Relaxed structures: RhHg2

One point defect at a time was put into RhHg2: Rh vacancy; Hg-on-Rh antisite; Hg vacancy. The perfect cell has 24 atoms. Its lattice was held, and the atoms relaxed.

RhHg2 (P4/mmm), relaxed in r2SCAN+SOC:
{"group": "P4/mmm", "cell": {"a": 4.573, "c": 3.02}, "sites": [["Hg", "2e", 0, 0.5, 0.5], ["Rh", "1a", 0, 0, 0]]}

A neutral Rh vacancy in RhHg2 (P4/mmm), 24-atom cell, relaxed in r2SCAN:
{"group": "I4/mmm", "cell": {"a": 9.17, "c": 12.131}, "sites": [["Hg", "16n", 0, 0.2433, 0.1229], ["Hg", "16n", 0, 0.2515, 0.3752], ["Rh", "2b", 0, 0, 0.5], ["Rh", "4c", 0, 0.5, 0], ["Rh", "4d", 0, 0.5, 0.25], ["Rh", "4e", 0, 0, 0.2521]]}

A neutral Rh vacancy in RhHg2 (P4/mmm), 24-atom cell, relaxed in PBEsol:
{"group": "I4/mmm", "cell": {"a": 9.123, "c": 11.961}, "sites": [["Hg", "16n", 0, 0.2429, 0.1228], ["Hg", "16n", 0, 0.2517, 0.3752], ["Rh", "2b", 0, 0, 0.5], ["Rh", "4c", 0, 0.5, 0], ["Rh", "4d", 0, 0.5, 0.25], ["Rh", "4e", 0, 0, 0.2531]]}

A neutral Rh vacancy in RhHg2 (P4/mmm), 24-atom cell, relaxed in r2SCAN+SOC:
{"group": "I4/mmm", "cell": {"a": 9.146, "c": 12.079}, "sites": [["Hg", "16n", 0, 0.2432, 0.1227], ["Hg", "16n", 0, 0.2515, 0.3752], ["Rh", "2b", 0, 0, 0.5], ["Rh", "4c", 0, 0.5, 0], ["Rh", "4d", 0, 0.5, 0.25], ["Rh", "4e", 0, 0, 0.252]]}

A neutral Hg-on-Rh antisite in RhHg2 (P4/mmm), 24-atom cell, relaxed in r2SCAN:
{"group": "I4/mmm", "cell": {"a": 9.17, "c": 12.131}, "sites": [["Hg", "2a", 0, 0, 0], ["Hg", "16n", 0, 0.2489, 0.3761], ["Hg", "16n", 0, 0.2568, 0.1294], ["Rh", "2b", 0, 0, 0.5], ["Rh", "4c", 0, 0.5, 0], ["Rh", "4d", 0, 0.5, 0.25], ["Rh", "4e", 0, 0, 0.247]]}

A neutral Hg-on-Rh antisite in RhHg2 (P4/mmm), 24-atom cell, relaxed in PBEsol:
{"group": "I4/mmm", "cell": {"a": 9.123, "c": 11.961}, "sites": [["Hg", "2a", 0, 0, 0], ["Hg", "16n", 0, 0.2493, 0.3761], ["Hg", "16n", 0, 0.2561, 0.1292], ["Rh", "2b", 0, 0, 0.5], ["Rh", "4c", 0, 0.5, 0], ["Rh", "4d", 0, 0.5, 0.25], ["Rh", "4e", 0, 0, 0.2482]]}

A neutral Hg-on-Rh antisite in RhHg2 (P4/mmm), 24-atom cell, relaxed in r2SCAN+SOC:
{"group": "I4/mmm", "cell": {"a": 9.146, "c": 12.079}, "sites": [["Hg", "2a", 0, 0, 0], ["Hg", "16n", 0, 0.2491, 0.376], ["Hg", "16n", 0, 0.2565, 0.1293], ["Rh", "2b", 0, 0, 0.5], ["Rh", "4c", 0, 0.5, 0], ["Rh", "4d", 0, 0.5, 0.25], ["Rh", "4e", 0, 0, 0.2475]]}

A neutral Hg vacancy in RhHg2 (P4/mmm), 24-atom cell, relaxed in r2SCAN:
{"group": "Immm", "cell": {"a": 9.17, "b": 9.17, "c": 12.131}, "sites": [["Hg", "2a", 0, 0, 0], ["Hg", "2b", 0, 0.5, 0.5], ["Hg", "2d", 0, 0.5, 0], ["Hg", "4i", 0, 0, 0.2613], ["Hg", "4j", 0, 0.5, 0.2507], ["Hg", "8k", 0.25, 0.25, 0.25], ["Hg", "8n", 0.2364, 0.2465, 0.5], ["Rh", "8m", 0.2466, 0.5, 0.1246], ["Rh", "8m", 0.2484, 0, 0.125]]}

A neutral Hg vacancy in RhHg2 (P4/mmm), 24-atom cell, relaxed in PBEsol:
{"group": "Immm", "cell": {"a": 9.123, "b": 9.123, "c": 11.961}, "sites": [["Hg", "2a", 0, 0, 0], ["Hg", "2b", 0, 0.5, 0.5], ["Hg", "2d", 0, 0.5, 0], ["Hg", "4i", 0, 0, 0.2604], ["Hg", "4j", 0, 0.5, 0.2504], ["Hg", "8k", 0.25, 0.25, 0.25], ["Hg", "8n", 0.2385, 0.2474, 0.5], ["Rh", "8m", 0.2474, 0.5, 0.124], ["Rh", "8m", 0.2484, 0, 0.1252]]}

A neutral Hg vacancy in RhHg2 (P4/mmm), 24-atom cell, relaxed in r2SCAN+SOC:
{"group": "Immm", "cell": {"a": 9.146, "b": 9.146, "c": 12.079}, "sites": [["Hg", "2a", 0, 0, 0], ["Hg", "2b", 0, 0.5, 0.5], ["Hg", "2d", 0, 0.5, 0], ["Hg", "4i", 0, 0, 0.2607], ["Hg", "4j", 0, 0.5, 0.2506], ["Hg", "8k", 0.25, 0.25, 0.25], ["Hg", "8n", 0.2369, 0.2468, 0.5], ["Rh", "8m", 0.247, 0.5, 0.1244], ["Rh", "8m", 0.2483, 0, 0.125]]}
